Crystal record: Rh2PtIn (P4/mmm)

Rh2PtIn was modelled from Rh2PtSn (P4/mmm) by replacing Sn by In.

The geometry is from r2SCAN (500 eV cutoff) under symmetry constraints. Values from the hybrid HSE06 follow a separate relaxation.

Computing times, on virtual CPUs of a shared AMD EPYC server
Method | k-points | One run
r2SCAN | 10×10×10 | 40 s on 1 CPU
r2SCAN+SOC | 10×10×10 | 77 s on 1 CPU
HSE06 | 8×8×8 | 31 s on 4 CPUs
One run is the wall time to compute the 4-atom cell from scratch, at fixed geometry with those k-points, plus any analysis of its bands, orbitals and charges, which differs between methods.

The plasma energy is the unscreened one, from the bands' slopes on the Fermi surface, which was sampled on a fine grid of its own, and not on the k-mesh. It is not the plasmon's energy, which is shifted by transitions between bands. Among metals that have been measured, Drude fits to optical data mostly come within 10% of such values for simple and noble metals. They are up to about 40% lower for transition metals and their compounds, and lower still for strongly correlated ones. The mean over directions is a root mean square. Spin-orbit coupling can matter with Pt: in tests on metals with 5d elements, it lowered the plasma energy by 5% typically and 17% at most. The resistivity is only the part that phonons cause in a perfect, ordered crystal, by the Boltzmann equation with harmonic phonons and no thermal expansion. In tests, half of 74 compounds measured 1.1 to 2 times r2SCAN's value, or 1.2 to 2.1 times PBEsol's, in part from their defects. A quarter measured more, carbides often several times as much, and a few about a third less than was computed. Spin-orbit coupling is left out, and can matter with Pt: in tests with Ta, W, Re, Ir and Pt, leaving it out put the resistivity 4 to 36% low. The mean over directions is the inverse of the mean conductivity, and is near a polycrystal's value. HSE06 tends to make a metal's bands too wide and its moments too large, so a GGA is often nearer to measurement.

Property | r2SCAN | HSE06
Formation energy (eV/atom) | −0.284 | −0.378
Volume per atom (Å³) | 15.45 | 15.30
Resistivity from phonons at 300 K (mean over directions), in μΩ cm | 10.5 | n/a
Drude plasma energy (mean over directions), in eV | 5.67 | n/a

It has no band gap in r2SCAN, and the states at the Fermi level are mainly Rh d. It has none in HSE06 either.

At 0 K, r2SCAN finds no imaginary vibration in a supercell of 144 atoms.

data_Rh2PtIn
_symmetry_space_group_name_H-M 'P4/mmm'
_symmetry_Int_Tables_number 123
_cell_length_a 4.026
_cell_length_b 4.026
_cell_length_c 3.813
_cell_angle_alpha 90
_cell_angle_beta 90
_cell_angle_gamma 90
loop_
_atom_site_label
_atom_site_fract_x
_atom_site_fract_y
_atom_site_fract_z
Rh1 0 0.5 0.5
In1 0.5 0.5 0
Pt1 0 0 0